Relaxed structures: Ti2TaRuAl4

In Ti2TaRuAl4, one Ta atom in 4 was replaced by Sc, V or Mo. All runs used one cell of 32 atoms, in which the atoms and the lattice relaxed.

Ti2TaRuAl4 (Pmm2), relaxed in r2SCAN:
{"group": "Pmm2", "cell": {"a": 3.876, "b": 3.965, "c": 8.112}, "sites": [["Al", "1a", 0, 0, 0.0141], ["Al", "1b", 0, 0.5, 0.2466], ["Al", "1b", 0, 0.5, 0.7503], ["Al", "1c", 0.5, 0, 0.7494], ["Ru", "1c", 0.5, 0, 0.2484], ["Ta", "1a", 0, 0, 0.4837], ["Ti", "1d", 0.5, 0.5, 0.0027], ["Ti", "1d", 0.5, 0.5, 0.5049]]}

Ti2TaRuAl4 (Pmm2), relaxed in PBEsol:
{"group": "Pmm2", "cell": {"a": 3.851, "b": 3.956, "c": 8.084}, "sites": [["Al", "1a", 0, 0, 0.014], ["Al", "1b", 0, 0.5, 0.247], ["Al", "1b", 0, 0.5, 0.7499], ["Al", "1c", 0.5, 0, 0.7492], ["Ru", "1c", 0.5, 0, 0.249], ["Ta", "1a", 0, 0, 0.4836], ["Ti", "1d", 0.5, 0.5, 0.0032], ["Ti", "1d", 0.5, 0.5, 0.5041]]}

Ti2TaRuAl4 (Pmm2), relaxed in HSE06:
{"group": "Pmm2", "cell": {"a": 3.869, "b": 3.964, "c": 8.118}, "sites": [["Al", "1a", 0, 0, 0.0166], ["Al", "1b", 0, 0.5, 0.2464], ["Al", "1b", 0, 0.5, 0.7497], ["Al", "1c", 0.5, 0, 0.7482], ["Ru", "1c", 0.5, 0, 0.2509], ["Ta", "1a", 0, 0, 0.4811], ["Ti", "1d", 0.5, 0.5, 0.0012], ["Ti", "1d", 0.5, 0.5, 0.506]]}

Sc substituting for Ta in Ti2TaRuAl4 (Pmm2), 1 in 4, relaxed in r2SCAN:
{"group": "Fmm2", "cell": {"a": 7.963, "b": 15.605, "c": 16.174}, "sites": [["Al", "4a", 0, 0, 0.4929], ["Al", "4a", 0, 0, 0.9915], ["Al", "8b", 0.25, 0.25, 0.1246], ["Al", "8b", 0.25, 0.25, 0.377], ["Al", "8c", 0, 0.1256, 0.1248], ["Al", "8c", 0, 0.1268, 0.6239], ["Al", "8c", 0, 0.2495, 0.9928], ["Al", "8d", 0.2448, 0, 0.1233], ["Al", "8d", 0.2476, 0, 0.3777], ["Ru", "8c", 0, 0.1253, 0.3758], ["Ru", "8c", 0, 0.1266, 0.8777], ["Sc", "4a", 0, 0, 0.7609], ["Ta", "4a", 0, 0, 0.2588], ["Ta", "8c", 0, 0.2487, 0.7584], ["Ti", "16e", 0.2473, 0.1267, 0.2474], ["Ti", "16e", 0.2483, 0.1255, 0.4986]]}

Sc substituting for Ta in Ti2TaRuAl4 (Pmm2), 1 in 4, relaxed in PBEsol:
{"group": "Fmm2", "cell": {"a": 7.932, "b": 15.521, "c": 16.112}, "sites": [["Al", "4a", 0, 0, 0.4927], ["Al", "4a", 0, 0, 0.9919], ["Al", "8b", 0.25, 0.25, 0.1246], ["Al", "8b", 0.25, 0.25, 0.3769], ["Al", "8c", 0, 0.1256, 0.1249], ["Al", "8c", 0, 0.1266, 0.6241], ["Al", "8c", 0, 0.2496, 0.9928], ["Al", "8d", 0.245, 0, 0.1238], ["Al", "8d", 0.2486, 0, 0.3773], ["Ru", "8c", 0, 0.1253, 0.3751], ["Ru", "8c", 0, 0.1263, 0.8775], ["Sc", "4a", 0, 0, 0.7603], ["Ta", "4a", 0, 0, 0.2589], ["Ta", "8c", 0, 0.2487, 0.7583], ["Ti", "16e", 0.2472, 0.1269, 0.2483], ["Ti", "16e", 0.2483, 0.1255, 0.4981]]}

Sc substituting for Ta in Ti2TaRuAl4 (Pmm2), 1 in 4, relaxed in HSE06:
{"group": "Fmm2", "cell": {"a": 7.988, "b": 15.553, "c": 16.168}, "sites": [["Al", "4a", 0, 0, 0.4907], ["Al", "4a", 0, 0, 0.9903], ["Al", "8b", 0.25, 0.25, 0.1251], ["Al", "8b", 0.25, 0.25, 0.3775], ["Al", "8c", 0, 0.1258, 0.1253], ["Al", "8c", 0, 0.1266, 0.6243], ["Al", "8c", 0, 0.2498, 0.9919], ["Al", "8d", 0.245, 0, 0.1232], ["Al", "8d", 0.2483, 0, 0.3779], ["Ru", "8c", 0, 0.1258, 0.3737], ["Ru", "8c", 0, 0.1274, 0.8765], ["Sc", "4a", 0, 0, 0.7626], ["Ta", "4a", 0, 0, 0.2607], ["Ta", "8c", 0, 0.2472, 0.7606], ["Ti", "16e", 0.2467, 0.126, 0.2461], ["Ti", "16e", 0.2486, 0.1254, 0.4998]]}

V substituting for Ta in Ti2TaRuAl4 (Pmm2), 1 in 4, relaxed in r2SCAN:
{"group": "Fmm2", "cell": {"a": 7.884, "b": 15.483, "c": 16.186}, "sites": [["Al", "4a", 0, 0, 0.006], ["Al", "4a", 0, 0, 0.5077], ["Al", "8b", 0.25, 0.25, 0.1235], ["Al", "8b", 0.25, 0.25, 0.3742], ["Al", "8c", 0, 0.1243, 0.8736], ["Al", "8c", 0, 0.1248, 0.3746], ["Al", "8c", 0, 0.2494, 0.0073], ["Al", "8d", 0.2439, 0, 0.1246], ["Al", "8d", 0.2481, 0, 0.3749], ["Ru", "8c", 0, 0.124, 0.1267], ["Ru", "8c", 0, 0.124, 0.6242], ["Ta", "4a", 0, 0, 0.7414], ["Ta", "8c", 0, 0.2465, 0.742], ["Ti", "16e", 0.242, 0.1226, 0.2518], ["Ti", "16e", 0.2497, 0.1249, 0.5013], ["V", "4a", 0, 0, 0.2418]]}

V substituting for Ta in Ti2TaRuAl4 (Pmm2), 1 in 4, relaxed in PBEsol:
{"group": "Fmm2", "cell": {"a": 7.866, "b": 15.392, "c": 16.115}, "sites": [["Al", "4a", 0, 0, 0.4926], ["Al", "4a", 0, 0, 0.9937], ["Al", "8b", 0.25, 0.25, 0.126], ["Al", "8b", 0.25, 0.25, 0.3764], ["Al", "8c", 0, 0.1242, 0.1263], ["Al", "8c", 0, 0.1247, 0.6257], ["Al", "8c", 0, 0.2492, 0.9927], ["Al", "8d", 0.2445, 0, 0.8753], ["Al", "8d", 0.2477, 0, 0.6254], ["Ru", "8c", 0, 0.1239, 0.8724], ["Ru", "8c", 0, 0.124, 0.3756], ["Ta", "4a", 0, 0, 0.2585], ["Ta", "8c", 0, 0.2464, 0.2582], ["Ti", "16e", 0.2423, 0.1227, 0.7487], ["Ti", "16e", 0.2495, 0.1249, 0.4984], ["V", "4a", 0, 0, 0.7591]]}

V substituting for Ta in Ti2TaRuAl4 (Pmm2), 1 in 4, relaxed in HSE06:
{"group": "Fmm2", "cell": {"a": 7.863, "b": 15.467, "c": 16.195}, "sites": [["Al", "4a", 0, 0, 0.4907], ["Al", "4a", 0, 0, 0.9934], ["Al", "8b", 0.25, 0.25, 0.1264], ["Al", "8b", 0.25, 0.25, 0.3764], ["Al", "8c", 0, 0.1246, 0.1272], ["Al", "8c", 0, 0.1248, 0.6258], ["Al", "8c", 0, 0.2497, 0.9917], ["Al", "8d", 0.2425, 0, 0.8751], ["Al", "8d", 0.249, 0, 0.6252], ["Ru", "8c", 0, 0.124, 0.3749], ["Ru", "8c", 0, 0.124, 0.8741], ["Ta", "4a", 0, 0, 0.2596], ["Ta", "8c", 0, 0.2466, 0.2589], ["Ti", "16e", 0.2409, 0.1222, 0.7478], ["Ti", "16e", 0.2498, 0.1249, 0.999], ["V", "4a", 0, 0, 0.7578]]}

Mo substituting for Ta in Ti2TaRuAl4 (Pmm2), 1 in 4, relaxed in r2SCAN:
{"group": "Fmm2", "cell": {"a": 7.76, "b": 15.656, "c": 16.314}, "sites": [["Al", "4a", 0, 0, 0.0032], ["Al", "4a", 0, 0, 0.5101], ["Al", "8b", 0.25, 0.25, 0.1234], ["Al", "8b", 0.25, 0.25, 0.374], ["Al", "8c", 0, 0.1243, 0.8726], ["Al", "8c", 0, 0.1244, 0.3762], ["Al", "8c", 0, 0.2489, 0.5065], ["Al", "8d", 0.2349, 0, 0.1253], ["Al", "8d", 0.2481, 0, 0.3754], ["Mo", "4a", 0, 0, 0.2517], ["Ru", "8c", 0, 0.1239, 0.6258], ["Ru", "8c", 0, 0.1267, 0.1192], ["Ta", "4a", 0, 0, 0.7412], ["Ta", "8c", 0, 0.2468, 0.7426], ["Ti", "16e", 0.2384, 0.1229, 0.2504], ["Ti", "16e", 0.2492, 0.1249, 0.0025]]}

Mo substituting for Ta in Ti2TaRuAl4 (Pmm2), 1 in 4, relaxed in PBEsol:
{"group": "Fmm2", "cell": {"a": 7.753, "b": 15.541, "c": 16.242}, "sites": [["Al", "4a", 0, 0, 0.0036], ["Al", "4a", 0, 0, 0.5098], ["Al", "8b", 0.25, 0.25, 0.1235], ["Al", "8b", 0.25, 0.25, 0.3738], ["Al", "8c", 0, 0.1244, 0.376], ["Al", "8c", 0, 0.1244, 0.8726], ["Al", "8c", 0, 0.2489, 0.5066], ["Al", "8d", 0.236, 0, 0.1254], ["Al", "8d", 0.2481, 0, 0.3752], ["Mo", "4a", 0, 0, 0.2511], ["Ru", "8c", 0, 0.1238, 0.6261], ["Ru", "8c", 0, 0.1266, 0.1201], ["Ta", "4a", 0, 0, 0.7411], ["Ta", "8c", 0, 0.2469, 0.7423], ["Ti", "16e", 0.2387, 0.1229, 0.2501], ["Ti", "16e", 0.2492, 0.1248, 0.0027]]}

Mo substituting for Ta in Ti2TaRuAl4 (Pmm2), 1 in 4, relaxed in HSE06:
{"group": "Fmm2", "cell": {"a": 7.712, "b": 15.704, "c": 16.322}, "sites": [["Al", "4a", 0, 0, 0.4878], ["Al", "4a", 0, 0, 0.9963], ["Al", "8b", 0.25, 0.25, 0.1266], ["Al", "8b", 0.25, 0.25, 0.3763], ["Al", "8c", 0, 0.124, 0.1284], ["Al", "8c", 0, 0.1242, 0.6241], ["Al", "8c", 0, 0.2485, 0.4924], ["Al", "8d", 0.2316, 0, 0.8739], ["Al", "8d", 0.2481, 0, 0.6252], ["Mo", "4a", 0, 0, 0.7478], ["Ru", "8c", 0, 0.1239, 0.3736], ["Ru", "8c", 0, 0.1269, 0.882], ["Ta", "4a", 0, 0, 0.2597], ["Ta", "8c", 0, 0.2462, 0.258], ["Ti", "16e", 0.2368, 0.123, 0.7495], ["Ti", "16e", 0.2484, 0.1249, 0.9972]]}
